Relaxed structures: ScRhAu2

Films of ScRhAu2 with (100) faces were cut to different thicknesses. Each has the bulk's composition, and bare surfaces. Indices refer to the conventional cell of the ordered crystal (I4/mmm). On the tetragonal axes of the simpler crystal in which Sc and Rh aren't told apart, (100) is of the type {110}. The in-plane lattice was held at the bulk's, and all atoms relaxed.

ScRhAu2 (I4/mmm), relaxed in PBEsol:
{"group": "I4/mmm", "cell": {"a": 3.897, "c": 8.564}, "sites": [["Au", "4d", 0, 0.5, 0.25], ["Rh", "2b", 0, 0, 0.5], ["Sc", "2a", 0, 0, 0]]}

The (100) surface of ScRhAu2 (I4/mmm), 3.9 Å film, relaxed in r2SCAN:
8
Lattice="8.6649 0 0 0 3.9188 0 0 0 14.9483" pbc="T T F"
Au 2.042 0 6.424
Au 6.623 0 6.424
Sc 4.332 1.959 6.473
Rh 0 1.959 6.936
Rh 4.332 0 8.012
Sc 0 0 8.475
Au 2.291 1.959 8.524
Au 6.374 1.959 8.524

The (100) surface of ScRhAu2 (I4/mmm), 3.9 Å film, relaxed in PBEsol:
8
Lattice="8.5637 0 0 0 3.8965 0 0 0 14.9483" pbc="T T F"
Au 1.985 0 6.452
Au 6.579 0 6.452
Sc 4.282 1.948 6.45
Rh 0 1.948 6.946
Rh 4.282 0 8.002
Sc 0 0 8.498
Au 2.297 1.948 8.496
Au 6.267 1.948 8.496

The (100) surface of ScRhAu2 (I4/mmm), 5.8 Å film, relaxed in r2SCAN:
12
Lattice="8.6649 0 0 0 3.9188 0 0 0 16.8966" pbc="T T F"
Au 2.161 0 6.429
Au 6.504 0 6.429
Rh 0 1.959 6.619
Sc 4.332 1.959 6.605
Sc 0 0 8.448
Rh 4.332 0 8.448
Au 2.168 1.959 8.448
Au 6.497 1.959 8.448
Rh 0 1.959 10.278
Sc 4.332 1.959 10.291
Au 2.161 0 10.467
Au 6.504 0 10.467

The (100) surface of ScRhAu2 (I4/mmm), 5.8 Å film, relaxed in PBEsol:
12
Lattice="8.5637 0 0 0 3.8965 0 0 0 16.8966" pbc="T T F"
Au 2.1 0 6.46
Au 6.463 0 6.46
Rh 0 1.948 6.6
Sc 4.282 1.948 6.613
Sc 0 0 8.448
Rh 4.282 0 8.448
Au 2.156 1.948 8.448
Au 6.407 1.948 8.448
Rh 0 1.948 10.296
Sc 4.282 1.948 10.284
Au 2.1 0 10.436
Au 6.463 0 10.436

The (100) surface of ScRhAu2 (I4/mmm), 7.8 Å film, relaxed in r2SCAN:
16
Lattice="8.6649 0 0 0 3.9188 0 0 0 18.8449" pbc="T T F"
Au 2.11 0 6.422
Au 6.555 0 6.422
Rh 0 1.959 6.599
Sc 4.332 1.959 6.604
Rh 4.332 0 8.245
Sc 0 0 8.359
Au 2.159 1.959 8.452
Au 6.506 1.959 8.452
Au 2.173 0 10.393
Au 6.492 0 10.393
Sc 4.332 1.959 10.486
Rh 0 1.959 10.6
Sc 0 0 12.241
Rh 4.332 0 12.246
Au 2.222 1.959 12.422
Au 6.443 1.959 12.422

The (100) surface of ScRhAu2 (I4/mmm), 7.8 Å film, relaxed in PBEsol:
16
Lattice="8.5637 0 0 0 3.8965 0 0 0 18.8449" pbc="T T F"
Au 2.064 0 6.461
Au 6.5 0 6.461
Rh 0 1.948 6.603
Sc 4.282 1.948 6.61
Rh 4.282 0 8.258
Sc 0 0 8.392
Au 2.138 1.948 8.458
Au 6.425 1.948 8.458
Au 2.143 0 10.387
Au 6.42 0 10.387
Sc 4.282 1.948 10.453
Rh 0 1.948 10.587
Sc 0 0 12.235
Rh 4.282 0 12.242
Au 2.218 1.948 12.384
Au 6.346 1.948 12.384

The (100) surface of ScRhAu2 (I4/mmm), 9.7 Å film, relaxed in r2SCAN:
20
Lattice="8.6649 0 0 0 3.9188 0 0 0 20.7931" pbc="T T F"
Au 2.082 0 6.423
Au 6.583 0 6.423
Rh 0 1.959 6.589
Sc 4.332 1.959 6.579
Rh 4.332 0 8.231
Sc 0 0 8.423
Au 2.179 1.959 8.445
Au 6.485 1.959 8.445
Au 2.248 0 10.397
Au 6.416 0 10.397
Rh 0 1.959 10.397
Sc 4.332 1.959 10.397
Au 2.179 1.959 12.349
Au 6.485 1.959 12.349
Sc 0 0 12.37
Rh 4.332 0 12.562
Rh 0 1.959 14.204
Sc 4.332 1.959 14.214
Au 2.082 0 14.37
Au 6.583 0 14.37

The (100) surface of ScRhAu2 (I4/mmm), 9.7 Å film, relaxed in PBEsol:
20
Lattice="8.5637 0 0 0 3.8965 0 0 0 20.7931" pbc="T T F"
Au 2.032 0 6.473
Au 6.532 0 6.473
Rh 0 1.948 6.595
Sc 4.282 1.948 6.59
Rh 4.282 0 8.24
Sc 0 0 8.456
Au 2.163 1.948 8.461
Au 6.401 1.948 8.461
Au 2.22 0 10.397
Au 6.344 0 10.397
Rh 0 1.948 10.397
Sc 4.282 1.948 10.397
Sc 0 0 12.337
Au 2.163 1.948 12.332
Au 6.401 1.948 12.332
Rh 4.282 0 12.553
Rh 0 1.948 14.198
Sc 4.282 1.948 14.203
Au 2.032 0 14.321
Au 6.532 0 14.321
